Relaxed structures: SnSSe

Sheets with different numbers of (100) layers were taken from layered SnSSe, stacked as in the bulk. Indices refer to the conventional cell of the ordered crystal (C2/m). On the hexagonal axes of the simpler crystal in which S and Se aren't told apart, (100) is of the type {0001}. Each sheet stands free in vacuum, and its atoms and in-plane lattice relaxed.

SnSSe (C2/m), relaxed in PBE+D3(BJ) (VASP):
{"group": "C2/m", "cell": {"a": 13.482, "b": 3.757, "c": 6.489, "beta": 117.93}, "sites": [["S", "4i", 0.1218, 0, 0.7867], ["Se", "4i", 0.1363, 0.5, 0.2985], ["Sn", "2a", 0, 0, 0], ["Sn", "2d", 0, 0.5, 0.5]]}

A sheet of SnSSe (C2/m), 1 layer, relaxed in PBE+D3(BJ) (VASP):
6
Lattice="6.4729 0 0 0 3.7474 0 0 0 16.247" pbc="T T F"
Se 5.398 1.874 6.49
S 2.15 0 6.671
Sn 0 0 8.123
Sn 3.236 1.874 8.123
S 4.323 0 9.576
Se 1.075 1.874 9.757
